Relaxed structures: SrMg2As2

Films of SrMg2As2 with (11-20) faces were cut to different thicknesses. Each has the bulk's composition, and bare surfaces. The in-plane lattice was held at the bulk's, and all atoms relaxed.

SrMg2As2 (P-3m1), relaxed in HSE06:
{"group": "P-3m1", "cell": {"a": 4.416, "c": 7.414}, "sites": [["As", "2d", "1/3", "2/3", 0.7378], ["Mg", "2d", "1/3", "2/3", 0.3716], ["Sr", "1a", 0, 0, 0]]}

The (11-20) surface of SrMg2As2 (P-3m1), 4.4 Å film, relaxed in HSE06:
10
Lattice="7.4142 0 0 0 7.6494 0 0 0 15.1982" pbc="T T F"
As 1.942 1.296 6.488
As 5.473 6.353 6.488
Mg 4.579 1.135 6.731
Sr 0 3.825 6.711
Mg 2.835 6.514 6.731
Sr 0 0 8.487
Mg 2.835 2.69 8.467
Mg 4.579 4.96 8.467
As 5.473 2.528 8.711
As 1.942 5.121 8.711

The (11-20) surface of SrMg2As2 (P-3m1), 4.4 Å film, relaxed in PBEsol:
10
Lattice="7.3328 0 0 0 7.6149 0 0 0 15.1982" pbc="T T F"
As 1.898 1.297 6.48
As 5.434 6.318 6.48
Mg 4.54 1.139 6.717
Sr 0 3.807 6.72
Mg 2.793 6.476 6.717
Sr 0 0 8.478
Mg 2.793 2.668 8.481
Mg 4.54 4.946 8.481
As 5.434 2.51 8.718
As 1.898 5.105 8.718

The (11-20) surface of SrMg2As2 (P-3m1), 4.4 Å film, relaxed in r2SCAN:
10
Lattice="7.4184 0 0 0 7.6436 0 0 0 15.1982" pbc="T T F"
As 1.945 1.293 6.498
As 5.474 6.351 6.498
Mg 4.58 1.134 6.728
Sr 0 3.822 6.702
Mg 2.839 6.51 6.728
Sr 0 0 8.496
Mg 2.839 2.688 8.47
Mg 4.58 4.956 8.47
As 5.474 2.529 8.7
As 1.945 5.115 8.7

The (11-20) surface of SrMg2As2 (P-3m1), 8.8 Å film, relaxed in HSE06:
20
Lattice="7.4142 0 0 0 7.6494 0 0 0 19.5946" pbc="T T F"
As 1.983 1.331 6.455
As 5.431 6.318 6.455
Sr 0 3.825 6.611
Mg 4.569 1.117 6.71
Mg 2.845 6.532 6.71
Sr 0 0 8.577
Mg 2.729 2.531 8.68
As 5.498 2.575 8.672
As 1.916 5.074 8.672
Mg 4.685 5.118 8.68
As 1.916 1.249 10.923
Mg 4.685 1.293 10.915
Mg 2.729 6.356 10.915
As 5.498 6.4 10.923
Sr 0 3.825 11.018
Mg 2.845 2.708 12.885
Mg 4.569 4.942 12.885
Sr 0 0 12.983
As 5.431 2.493 13.139
As 1.983 5.156 13.139

The (11-20) surface of SrMg2As2 (P-3m1), 8.8 Å film, relaxed in PBEsol:
20
Lattice="7.3328 0 0 0 7.6149 0 0 0 19.5946" pbc="T T F"
As 1.938 1.33 6.462
As 5.394 6.285 6.462
Sr 0 3.807 6.63
Mg 4.53 1.12 6.707
Mg 2.803 6.495 6.707
Sr 0 0 8.585
Mg 2.695 2.519 8.686
As 5.461 2.564 8.681
As 1.871 5.051 8.681
Mg 4.638 5.096 8.686
As 1.871 1.244 10.913
Mg 4.638 1.288 10.908
Mg 2.695 6.327 10.908
As 5.461 6.371 10.913
Sr 0 3.807 11.009
Mg 2.803 2.687 12.887
Mg 4.53 4.927 12.887
Sr 0 0 12.965
As 5.394 2.477 13.132
As 1.938 5.138 13.132

The (11-20) surface of SrMg2As2 (P-3m1), 8.8 Å film, relaxed in r2SCAN:
20
Lattice="7.4184 0 0 0 7.6436 0 0 0 19.5946" pbc="T T F"
As 1.986 1.328 6.468
As 5.432 6.316 6.468
Sr 0 3.822 6.605
Mg 4.569 1.119 6.708
Mg 2.849 6.525 6.708
Sr 0 0 8.579
Mg 2.733 2.534 8.684
As 5.497 2.572 8.672
As 1.922 5.072 8.672
Mg 4.685 5.11 8.684
As 1.922 1.25 10.922
Mg 4.685 1.288 10.911
Mg 2.733 6.355 10.911
As 5.497 6.394 10.922
Sr 0 3.822 11.015
Mg 2.849 2.703 12.887
Mg 4.569 4.941 12.887
Sr 0 0 12.989
As 5.432 2.494 13.126
As 1.986 5.15 13.126

The (11-20) surface of SrMg2As2 (P-3m1), 13.2 Å film, relaxed in HSE06:
30
Lattice="7.4142 0 0 0 7.6494 0 0 0 23.991" pbc="T T F"
As 1.985 1.334 6.437
As 5.429 6.316 6.437
Sr 0 3.825 6.589
Mg 4.571 1.112 6.698
Mg 2.843 6.537 6.698
Sr 0 0 8.59
Mg 2.729 2.522 8.667
As 5.501 2.576 8.665
As 1.913 5.073 8.665
Mg 4.685 5.127 8.667
As 1.949 1.277 10.907
Mg 4.66 1.269 10.887
Sr 0 3.825 10.928
Mg 2.754 6.381 10.887
As 5.465 6.372 10.907
Sr 0 0 13.063
As 5.465 2.548 13.084
Mg 2.754 2.556 13.104
As 1.949 5.102 13.084
Mg 4.66 5.094 13.104
As 1.913 1.249 15.326
Mg 4.685 1.303 15.324
Mg 2.729 6.347 15.324
As 5.501 6.401 15.326
Sr 0 3.825 15.401
Mg 2.843 2.713 17.293
Mg 4.571 4.937 17.293
Sr 0 0 17.402
As 5.429 2.491 17.554
As 1.985 5.158 17.554

The (11-20) surface of SrMg2As2 (P-3m1), 13.2 Å film, relaxed in PBEsol:
30
Lattice="7.3328 0 0 0 7.6149 0 0 0 23.991" pbc="T T F"
As 1.938 1.332 6.454
As 5.394 6.283 6.454
Sr 0 3.807 6.619
Mg 4.531 1.115 6.704
Mg 2.801 6.5 6.704
Sr 0 0 8.611
Mg 2.694 2.51 8.683
As 5.463 2.564 8.682
As 1.87 5.051 8.682
Mg 4.639 5.105 8.683
As 1.902 1.271 10.911
Mg 4.614 1.264 10.891
Sr 0 3.807 10.934
As 5.43 6.344 10.911
Mg 2.719 6.351 10.891
Sr 0 0 13.057
Mg 2.719 2.544 13.1
As 5.43 2.537 13.08
As 1.902 5.078 13.08
Mg 4.614 5.071 13.1
As 1.87 1.243 15.309
Mg 4.639 1.297 15.308
Mg 2.694 6.317 15.308
As 5.463 6.372 15.309
Sr 0 3.807 15.38
Mg 2.801 2.692 17.287
Mg 4.531 4.923 17.287
Sr 0 0 17.372
As 5.394 2.476 17.537
As 1.938 5.139 17.537

The (11-20) surface of SrMg2As2 (P-3m1), 13.2 Å film, relaxed in r2SCAN:
30
Lattice="7.4184 0 0 0 7.6436 0 0 0 23.991" pbc="T T F"
As 1.987 1.33 6.452
As 5.431 6.314 6.452
Sr 0 3.822 6.585
Mg 4.571 1.114 6.697
Mg 2.847 6.529 6.697
Sr 0 0 8.593
Mg 2.734 2.524 8.673
As 5.5 2.573 8.667
As 1.918 5.071 8.667
Mg 4.684 5.119 8.673
As 1.954 1.276 10.907
Mg 4.661 1.268 10.889
Sr 0 3.822 10.928
Mg 2.757 6.376 10.889
As 5.464 6.368 10.907
Sr 0 0 13.063
As 5.464 2.546 13.084
Mg 2.757 2.554 13.102
As 1.954 5.098 13.084
Mg 4.661 5.089 13.102
As 1.918 1.249 15.324
Mg 4.684 1.297 15.318
Mg 2.734 6.346 15.318
As 5.5 6.395 15.324
Sr 0 3.822 15.398
Mg 2.847 2.707 17.294
Mg 4.571 4.936 17.294
Sr 0 0 17.406
As 5.431 2.492 17.539
As 1.987 5.152 17.539

The (11-20) surface of SrMg2As2 (P-3m1), 17.6 Å film, relaxed in HSE06:
40
Lattice="7.4142 0 0 0 7.6494 0 0 0 28.3874" pbc="T T F"
As 1.985 1.334 6.424
As 5.429 6.315 6.424
Sr 0 3.825 6.578
Mg 4.571 1.111 6.687
Mg 2.843 6.538 6.687
Sr 0 0 8.582
Mg 2.729 2.52 8.656
As 5.5 2.576 8.656
As 1.914 5.073 8.656
Mg 4.685 5.129 8.656
As 1.949 1.278 10.893
Mg 4.661 1.265 10.878
Sr 0 3.825 10.91
Mg 2.754 6.385 10.878
As 5.466 6.372 10.893
Sr 0 0 13.079
Mg 2.756 2.547 13.092
As 5.47 2.55 13.081
As 1.944 5.099 13.081
Mg 4.658 5.102 13.092
As 1.944 1.275 15.307
Mg 4.658 1.278 15.295
Sr 0 3.825 15.309
Mg 2.756 6.372 15.295
As 5.47 6.375 15.307
Sr 0 0 17.478
As 5.466 2.547 17.494
Mg 2.754 2.56 17.509
As 1.949 5.102 17.494
Mg 4.661 5.089 17.509
As 1.914 1.249 19.731
Mg 4.685 1.305 19.731
Mg 2.729 6.345 19.731
As 5.5 6.401 19.731
Sr 0 3.825 19.806
Mg 2.843 2.713 21.7
Mg 4.571 4.936 21.7
Sr 0 0 21.809
As 5.429 2.491 21.963
As 1.985 5.159 21.963

The (11-20) surface of SrMg2As2 (P-3m1), 17.6 Å film, relaxed in PBEsol:
40
Lattice="7.3328 0 0 0 7.6149 0 0 0 28.3874" pbc="T T F"
As 1.939 1.332 6.452
As 5.394 6.283 6.452
Sr 0 3.807 6.618
Mg 4.531 1.115 6.703
Mg 2.801 6.5 6.703
Sr 0 0 8.612
Mg 2.694 2.508 8.681
As 5.462 2.564 8.684
As 1.871 5.051 8.684
Mg 4.639 5.107 8.681
As 1.901 1.271 10.908
Mg 4.614 1.259 10.892
Sr 0 3.807 10.926
As 5.432 6.344 10.908
Mg 2.719 6.356 10.892
Sr 0 0 13.084
Mg 2.719 2.536 13.098
As 5.434 2.539 13.085
As 1.899 5.076 13.085
Mg 4.614 5.079 13.098
As 1.899 1.269 15.302
Mg 4.614 1.272 15.29
Sr 0 3.807 15.304
Mg 2.719 6.343 15.29
As 5.434 6.346 15.302
Sr 0 0 17.462
Mg 2.719 2.548 17.495
As 5.432 2.536 17.479
As 1.901 5.078 17.479
Mg 4.614 5.067 17.495
As 1.871 1.243 19.703
Mg 4.639 1.3 19.706
Mg 2.694 6.315 19.706
As 5.462 6.372 19.703
Sr 0 3.807 19.776
Mg 2.801 2.693 21.685
Mg 4.531 4.922 21.685
Sr 0 0 21.77
As 5.394 2.475 21.936
As 1.939 5.139 21.936

The (11-20) surface of SrMg2As2 (P-3m1), 17.6 Å film, relaxed in r2SCAN:
40
Lattice="7.4184 0 0 0 7.6436 0 0 0 28.3874" pbc="T T F"
As 1.988 1.331 6.441
As 5.431 6.313 6.441
Sr 0 3.822 6.575
Mg 4.571 1.114 6.688
Mg 2.847 6.53 6.688
Sr 0 0 8.586
Mg 2.734 2.522 8.664
As 5.499 2.573 8.66
As 1.919 5.071 8.66
Mg 4.684 5.121 8.664
As 1.954 1.277 10.896
Mg 4.662 1.264 10.881
Sr 0 3.822 10.911
Mg 2.757 6.38 10.881
As 5.465 6.367 10.896
Sr 0 0 13.079
Mg 2.759 2.545 13.093
As 5.47 2.548 13.082
As 1.949 5.095 13.082
Mg 4.659 5.098 13.093
As 1.949 1.274 15.306
Mg 4.659 1.276 15.294
Sr 0 3.822 15.308
Mg 2.759 6.367 15.294
As 5.47 6.37 15.306
Sr 0 0 17.477
As 5.465 2.545 17.492
Mg 2.757 2.558 17.506
As 1.954 5.099 17.492
Mg 4.662 5.085 17.506
As 1.919 1.249 19.727
Mg 4.684 1.299 19.724
Mg 2.734 6.344 19.724
As 5.499 6.395 19.727
Sr 0 3.822 19.801
Mg 2.847 2.708 21.699
Mg 4.571 4.936 21.699
Sr 0 0 21.812
As 5.431 2.491 21.947
As 1.988 5.152 21.947
